Relaxed structures: Ti2WSi2

In Ti2WSi2, every W atom was replaced by V or Ta. Each began in the structure of Ti2WSi2, and the atoms and the lattice relaxed within its symmetry.

Ti2WSi2 (P4/mbm), relaxed in LDA (Quantum ESPRESSO):
{"group": "P4/mbm", "cell": {"a": 6.458, "c": 3.379}, "sites": [["Si", "4h", 0.1286, 0.3714, 0.5], ["Ti", "4g", 0.1723, 0.6723, 0], ["W", "2b", 0, 0, 0.5]]}

Ti2WSi2 (P4/mbm), relaxed in MS-PBEl (VASP):
{"group": "P4/mbm", "cell": {"a": 6.508, "c": 3.482}, "sites": [["Si", "4h", 0.1287, 0.3713, 0.5], ["Ti", "4g", 0.1721, 0.6721, 0], ["W", "2b", 0, 0, 0.5]]}

Ti2WSi2 (P4/mbm), relaxed in revTPSS (VASP):
{"group": "P4/mbm", "cell": {"a": 6.494, "c": 3.415}, "sites": [["Si", "4h", 0.1284, 0.3716, 0.5], ["Ti", "4g", 0.1723, 0.6723, 0], ["W", "2b", 0, 0, 0.5]]}

Ti2WSi2 (P4/mbm), relaxed in AM05 (SIESTA):
{"group": "P4/mbm", "cell": {"a": 6.504, "c": 3.416}, "sites": [["Si", "4h", 0.1287, 0.3713, 0.5], ["Ti", "4g", 0.1723, 0.6723, 0], ["W", "2b", 0, 0, 0.5]]}

Ti2VSi2 (P4/mbm), relaxed in LDA (Quantum ESPRESSO):
{"group": "P4/mbm", "cell": {"a": 6.383, "c": 3.392}, "sites": [["Si", "4h", 0.1301, 0.3699, 0.5], ["Ti", "4g", 0.1722, 0.6722, 0], ["V", "2b", 0, 0, 0.5]]}

Ti2VSi2 (P4/mbm), relaxed in MS-PBEl (VASP):
{"group": "P4/mbm", "cell": {"a": 6.449, "c": 3.507}, "sites": [["Si", "4h", 0.1296, 0.3704, 0.5], ["Ti", "4g", 0.1723, 0.6723, 0], ["V", "2b", 0, 0, 0.5]]}

Ti2VSi2 (P4/mbm), relaxed in HSE06 (our DFT code):
{"group": "P4/mbm", "cell": {"a": 6.406, "c": 3.471}, "sites": [["Si", "4h", 0.1298, 0.3702, 0.5], ["Ti", "4g", 0.1723, 0.6723, 0], ["V", "2b", 0, 0, 0.5]]}

Ti2TaSi2 (P4/mbm), relaxed in LDA (Quantum ESPRESSO):
{"group": "P4/mbm", "cell": {"a": 6.617, "c": 3.329}, "sites": [["Si", "4h", 0.1263, 0.3737, 0.5], ["Ta", "2b", 0, 0, 0.5], ["Ti", "4g", 0.173, 0.673, 0]]}

Ti2TaSi2 (P4/mbm), relaxed in MS-PBEl (VASP):
{"group": "P4/mbm", "cell": {"a": 6.679, "c": 3.428}, "sites": [["Si", "4h", 0.1263, 0.3737, 0.5], ["Ta", "2b", 0, 0, 0.5], ["Ti", "4g", 0.1731, 0.6731, 0]]}

Ti2TaSi2 (P4/mbm), relaxed in revTPSS (VASP):
{"group": "P4/mbm", "cell": {"a": 6.669, "c": 3.361}, "sites": [["Si", "4h", 0.1262, 0.3738, 0.5], ["Ta", "2b", 0, 0, 0.5], ["Ti", "4g", 0.1728, 0.6728, 0]]}

Ti2TaSi2 (P4/mbm), relaxed in HSE06 (our DFT code):
{"group": "P4/mbm", "cell": {"a": 6.66, "c": 3.401}, "sites": [["Si", "4h", 0.1265, 0.3735, 0.5], ["Ta", "2b", 0, 0, 0.5], ["Ti", "4g", 0.1724, 0.6724, 0]]}

Ti2TaSi2 (P4/mbm), relaxed in AM05 (SIESTA):
{"group": "P4/mbm", "cell": {"a": 6.67, "c": 3.364}, "sites": [["Si", "4h", 0.1265, 0.3735, 0.5], ["Ta", "2b", 0, 0, 0.5], ["Ti", "4g", 0.1728, 0.6728, 0]]}
